Orthorhombic Ho2MnCo2Al from first principles

The starting structure is that of TmCoAl (Amm2), with Tm replaced by Ho, and the Al on one of its sites replaced by Mn.

Method
VASP relaxed the atoms and the lattice in PBE, with PBE PAW potentials (Al, Mn_pv, Co, Ho_3), a 520 eV cutoff, Gaussian smearing of 0.1 eV and 6×6×2 k-points along the computed cell's own vectors. The spins are collinear and spin–orbit coupling is left out, so no moment has an orbital part. An atom's moment is the part within a sphere round it, so the atoms' moments needn't add up to the cell's. In a test, such moments on V to Ni lay typically 0.2 to 0.4 μB from measured ordered moments. In a test, a search of spin orders like the one below ended with antiparallel spins for three in four known antiferromagnets, and with parallel ones for seven in eight ferromagnets.

Computing times, on virtual CPUs of a shared server
Method | k-points | Work | Runs | Total CPU time
PBE (VASP) | 6×6×2 | 1 cell of 24 atoms, relaxed | 10 | 20 h
A total includes any relaxation, mostly from another method's geometry, and further runs for band edges, spin states, other properties or references, whose cells and meshes can differ.

The 4f electrons of Ho are frozen in the core, as in Ho³⁺, so no computed moment includes theirs. By Hund's rules the free ion has 10 μB, from spin and orbit together, and a crystal's field can lower that. The PBE formation energy is against the pure elements, each relaxed by the same method, and has no fitted corrections. In a test on known compounds, such values lay typically 0.05 eV per atom from measured enthalpies, and over 0.18 in one case of ten. It doesn't show whether the crystal is stable against other compounds.

Structure
The crystal is orthorhombic (Amm2). Its 24-atom cell in JSON:
{"lattice_angstrom": [[0.0, 2.6577, 4.5115], [0.0, -2.6577, 4.5115], [16.7068, 0.0, 0.0]], "species": ["Al", "Al", "Al", "Al", "Mn", "Mn", "Mn", "Mn", "Co", "Co", "Co", "Co", "Co", "Co", "Co", "Co", "Ho", "Ho", "Ho", "Ho", "Ho", "Ho", "Ho", "Ho"], "fractional": [[0.8333, 0.3271, 0.0], [0.3271, 0.8333, 0.0], [0.8333, 0.3271, 0.5], [0.3271, 0.8333, 0.5], [0.9973, 0.9973, 0.3646], [0.9973, 0.9973, 0.1354], [0.9973, 0.9973, 0.8646], [0.9973, 0.9973, 0.6354], [0.8324, 0.8324, 0.0], [0.1714, 0.6641, 0.25], [0.6641, 0.1714, 0.25], [0.1714, 0.1714, 0.25], [0.8324, 0.8324, 0.5], [0.1714, 0.6641, 0.75], [0.6641, 0.1714, 0.75], [0.1714, 0.1714, 0.75], [0.3319, 0.3319, 0.3989], [0.6708, 0.6708, 0.3396], [0.6708, 0.6708, 0.1604], [0.3319, 0.3319, 0.1011], [0.3319, 0.3319, 0.8989], [0.6708, 0.6708, 0.8396], [0.6708, 0.6708, 0.6604], [0.3319, 0.3319, 0.6011]]}

Spin moments in μB, without the 4f electrons of Ho, in the same order of atoms:
PBE: 0.00 0.00 0.00 0.00 2.66 2.65 −2.65 −2.65 0.00 0.72 0.72 0.92 0.00 −0.72 −0.72 −0.92 −0.21 −0.30 −0.30 −0.22 0.21 0.30 0.30 0.22

Results
Property | Method and value
Net spin moment of the 24-atom cell, without the 4f electrons of Ho | PBE gives 0.00 μB
Formation energy | PBE gives −0.246 eV/atom
Volume | PBE gives 16.69 Å³ per atom

In PBE the state given has antiparallel spins that cancel, and no gap or one of under 0.1 eV. Its spins started with sizes of 4 μB on Mn and 2.5 μB on Co. The cell was doubled to hold this order. The crystal was first relaxed from a start with parallel spins, and two other patterns of signs were then tried at that geometry. The lower lay 1 meV per atom of Co or Mn below the first state, so it was relaxed in its turn and is the one given. The first had parallel spins, with a net moment of 14.43 μB for this cell. So small a difference leaves the true order open. The relaxation kept the symmetry of the atoms and their starting spins. Any distortions of under 0.02 Å were then averaged out.